Relaxed structures: MgCoO2

In MgCoO2, every Co atom was replaced by Cr, Mn, Zn or Sn. Each began in the structure of MgCoO2, and the atoms and the lattice relaxed within its symmetry.

MgCoO2 (P4/mmm), spin-polarized, unstable to distortion according to a learned potential, relaxed in PBEsol (VASP):
{"group": "P4/mmm", "cell": {"a": 3.674, "c": 2.827}, "sites": [["Co", "1a", 0, 0, 0], ["Mg", "1d", 0.5, 0.5, 0.5], ["O", "2f", 0, 0.5, 0]]}

MgMnO2 (P4/mmm), spin-polarized, not the ground state, unstable to distortion according to a learned potential, relaxed in PBEsol (VASP):
{"group": "P4/mmm", "cell": {"a": 3.744, "c": 2.887}, "sites": [["Mg", "1d", 0.5, 0.5, 0.5], ["Mn", "1a", 0, 0, 0], ["O", "2f", 0, 0.5, 0]]}

MgZnO2 (P4/mmm), unstable to distortion according to a learned potential, relaxed in PBEsol (VASP):
{"group": "P4/mmm", "cell": {"a": 3.855, "c": 2.872}, "sites": [["Mg", "1d", 0.5, 0.5, 0.5], ["O", "2f", 0, 0.5, 0], ["Zn", "1a", 0, 0, 0]]}

MgSnO2 (P4/mmm), unstable to distortion according to a learned potential, relaxed in PBEsol (VASP):
{"group": "P4/mmm", "cell": {"a": 4.25, "c": 2.96}, "sites": [["Mg", "1d", 0.5, 0.5, 0.5], ["O", "2f", 0, 0.5, 0], ["Sn", "1a", 0, 0, 0]]}

MgSnO2 (P4/mmm), held on the lattice of MgCoO2, relaxed in PBEsol (VASP):
{"group": "P4/mmm", "cell": {"a": 3.674, "c": 2.827}, "sites": [["Mg", "1d", 0.5, 0.5, 0.5], ["O", "2f", 0, 0.5, 0], ["Sn", "1a", 0, 0, 0]]}
